Crystal record: SrCa5SnGeO2 (Amm2)

SrCa5SnGeO2 was derived from Sr3SnO (Pm-3m) by making a 1 + 1 superlattice of Sn and Ge (110) planes, then replacing 83.3% of the Sr by Ca in an ordered pattern.

Method
Structure relaxed by PBEsol in our DFT code. Relaxed separately: the machine-learned potential SevenNet-0.

Computing times, on virtual CPUs of a shared Intel Xeon (Granite Rapids) server
Method | k-points | One run
PBEsol (our DFT code) | 5×4×4 | 27 s on 1 CPU
r2SCAN (VASP) | 5×4×4 | not given
HSEsol (VASP) | 3×2×2 | not given
SevenNet-0 | n/a | under 1 s on 1 CPU
One run is the wall time to compute the 10-atom cell from scratch, at fixed geometry with those k-points, plus any analysis of its bands, orbitals and charges, which differs between methods.

Structure
The crystal is orthorhombic, Amm2 (No. 38), with a = 4.745 Å, b = 9.700 Å, c = 9.493 Å. Its sites are O 4e (1/2, 0.258, 0.250); Ca 4e (1/2, 0.253, 0.000), 2b (1/2, 0, 0.759), 4d (0, 0.260, 0.253); Sr 2b (1/2, 0, 0.238); Ge 2a (0, 0, 0.995); Sn 2a (0, 0, 0.501).

Properties
Method | Formation energy (eV/atom) | Volume per atom (Å³) | Bulk modulus (GPa)
PBEsol | −1.633 | 21.84 | 59
SevenNet-0 | −1.605 | 22.89 | 53

It has no band gap in PBEsol.

Stability
At 0 K, PBEsol finds no imaginary vibration at the zone centre. Its PBEsol energy of mixing from Sr6SnGeO2 and Ca6SnGeO2 in the P4/mmm structure is +9 meV/atom.